Cs2MgPb (Cmcm)

The starting structure is a calculated one from the Open Quantum Materials Database.

Method
VASP relaxed the cell in r2SCAN, with PBE PAW potentials (Mg, Cs_sv, Pb_d), a 500 eV cutoff, Gaussian smearing of 0.02 eV. A copy was also relaxed with the hybrid HSE06 (VASP), PBEsol (VASP) and the machine-learned potential MACE-MPA-0.

Computing times, on virtual CPUs of a shared Intel Xeon server
Method | k-points | One run
r2SCAN (VASP) | 4×4×4 | not given
r2SCAN (GPAW) | 4×4×4 | 5.8 min on 8 CPUs
PBEsol (VASP) | 4×4×4 | not given
MS2 (GPAW) | 4×4×4 | 8 min on 4 CPUs
B3LYP (VASP) | 2×2×2 | not given
HSE06 (VASP) | 3×3×3 | not given
MACE-MPA-0 | n/a | under 1 s on 1 CPU
One run is the wall time to compute the 8-atom cell from scratch, at fixed geometry with those k-points, plus any analysis of its bands, orbitals and charges, which differs between methods. Semilocal runs correct the energies, forces and stresses of HSE06 (VASP) for a coarse k-mesh, and a single run's time leaves them out.

Spin-orbit coupling is left out of the properties listed below, though the crystal holds Pb. The HSE06 k-mesh is coarse, which can put its gap about 0.05 eV off.

Properties
Property | r2SCAN | HSE06 | PBEsol | MACE-MPA-0
Band gap (eV) | 0.35 | 0.36 | 0.09 | n/a
Formation energy (eV/atom) | −0.252 | −0.170 | −0.147 | −0.105
Volume per atom (Å³) | 48.99 | 49.56 | 46.57 | 49.47
Bulk modulus (GPa) | 11 | n/a | 11 | 12
Harmonic-mean electron mass (m_e) | 0.139 | n/a | n/a | n/a
Shear modulus (GPa) | 5 | n/a | 5 | 7
Debye temperature from elasticity (K) | 97 | n/a | 98 | 113
Highest TO phonon at Γ (cm⁻¹) | n/a | n/a | 274 | 246

In r2SCAN the gap is direct; the valence edge is mainly Pb p; the conduction edge is mainly Pb s, Pb p and Cs s. The hybrid B3LYP in the program VASP disagrees on the band gap, giving 0.84 eV.

Stability
At 0 K, PBEsol finds no imaginary vibration at the zone centre.

Structure
Orthorhombic, Cmcm (No. 63), with a = 12.265 Å, b = 9.153 Å, c = 6.982 Å
Mg 4a (0, 0, 0)
Cs 8g (0.1681, 0.362, 1/4)
Pb 4c (0, 0.243, 3/4)